Tetragonal Sr5Bi2OSe from first principles

Sr5Bi2OSe was derived from Ba5Bi2OSe (P4/mmm) by replacing Ba by Sr.

How was it computed?
The geometry is from r2SCAN (VASP, 520 eV cutoff) under symmetry constraints. Single-point runs followed with the hybrid HSE06 (VASP). Values from PBEsol (VASP) and the machine-learned potential MACE-MPA-0 follow a separate relaxation.

Computing times, on virtual CPUs of a shared Intel Xeon server
Method | k-points | One run
r2SCAN (VASP) | 6×6×3 | 6.7 min on 2 CPUs
PBEsol (VASP) | 6×6×3 | 5 min on 1 CPU
LAK (VASP) | 6×6×3 | 9.5 min on 2 CPUs
HSE06 (VASP) | 4×4×2 | 11 min on 16 CPUs
MACE-MPA-0 | n/a | under 1 s on 1 CPU
One run is the wall time to compute the 9-atom cell from scratch, at fixed geometry with those k-points, plus any analysis of its bands, orbitals and charges, which differs between methods.

Spin-orbit coupling is left out of the properties listed below, though the crystal holds Bi.

Where are the atoms?
The crystal is tetragonal (P4/mmm). Its primitive cell in fractional coordinates:
a, b, c = 4.937, 4.937, 11.906 Å; α, β, γ = 90°, 90°, 90°
O 0.5 0.5 0.5
Se 0.5 0.5 0
Sr 0 0 0
Sr 0 0.5 0.5
Sr 0.5 0 0.5
Sr 0.5 0.5 0.2525
Sr 0.5 0.5 0.7475
Bi 0 0 0.2913
Bi 0 0 0.7087

What does the calculation predict?
Property | r2SCAN | HSE06 | PBEsol | MACE-MPA-0
Band gap (eV) | 1.25 | 1.45 | 0.78 | n/a
Formation energy (eV/atom) | −1.821 | n/a | −1.608 | −1.588
Volume per atom (Å³) | 32.24 | n/a | 31.26 | 32.43
Bulk modulus (GPa) | 41 | n/a | 41 | 38
Harmonic-mean electron mass (m_e) | 0.250 | n/a | n/a | n/a
Harmonic-mean hole mass (m_e) | 0.22 | n/a | n/a | n/a
Shear modulus (GPa) | 28 | n/a | 27 | 25
Debye temperature from elasticity (K) | 233 | n/a | 229 | 220

In r2SCAN the gap is direct; the valence edge is mainly Bi p; the conduction edge is mainly Sr d. SG4 in the program VASP disagrees on the harmonic-mean electron mass, giving 0.159 m_e.

What is known of its stability?
At 0 K, MACE-MPA-0 finds it unstable, with imaginary vibration in a supercell of 36 atoms (down to 62i cm⁻¹).